Crystal record: LaY2Si6 (R-3m)

This crystal was modelled from YSi2 (P6/mmm) by replacing 33.3% of the Y by La in an ordered pattern.

The geometry is from r2SCAN (our DFT code, 500 eV cutoff) under symmetry constraints. Values from PBEsol (our DFT code), the machine-learned potential PET-MAD-S 1.6 and LDA (GPAW) follow a separate relaxation.

Computing times, on virtual CPUs of a shared AMD EPYC server
Method | k-points | One run
r2SCAN (our DFT code) | 7×7×7 | 45 s on 1 CPU
r2SCAN (VASP) | 7×7×7 | not given
PBEsol (our DFT code) | 7×7×7 | 22 s on 1 CPU
LDA (GPAW) | 7×7×7 | not given
r2SCAN+SOC (our DFT code) | 7×7×7 | 93 s on 1 CPU
HSE06 (our DFT code) | 7×7×7 | 40 s on 6 CPUs
PET-MAD-S 1.6 | n/a | under 1 s on 1 CPU
One run is the wall time to compute the 9-atom cell from scratch, at fixed geometry with those k-points, plus any analysis of its bands, orbitals and charges, which differs between methods.

The density of states is a broadened average over interpolated bands, and can be 20% or more from the value at the Fermi level itself.

The crystal is trigonal (R-3m). Its primitive cell in extended XYZ format, in Å:
9
Lattice="4.0802 0 4.1632 -2.0401 3.5335 4.1632 -2.0401 -3.5335 4.1632" pbc="T T T"
Si -2.029 -1.172 6.245
Si 0 2.343 6.245
Si 2.029 -1.172 6.245
Si 0 -2.343 6.245
Si 2.029 1.172 6.245
Si -2.029 1.172 6.245
La 0 0 0
Y 0 0 4.143
Y 0 0 8.347

Property | r2SCAN | PBEsol | PET-MAD-S 1.6 | LDA
Formation energy (eV/atom) | −0.585 | −0.634 | −0.601 | −0.634
Volume per atom (Å³) | 20.01 | 19.39 | 19.97 | 18.98
Bulk modulus (GPa) | n/a | 88 | 80 | n/a
Density of states within 0.4 eV of E_F (states/eV per atom) | 0.53 | 0.57 | n/a | 0.57

It has no band gap in r2SCAN. It has none in HSE06 either.

At 0 K, r2SCAN finds no imaginary vibration at the zone centre, though the hybrid HSE06 in our DFT code finds almost no stiffness against one strain. Its r2SCAN energy of mixing from YSi2 and LaSi2 in the P6/mmm structure is +15 meV/atom.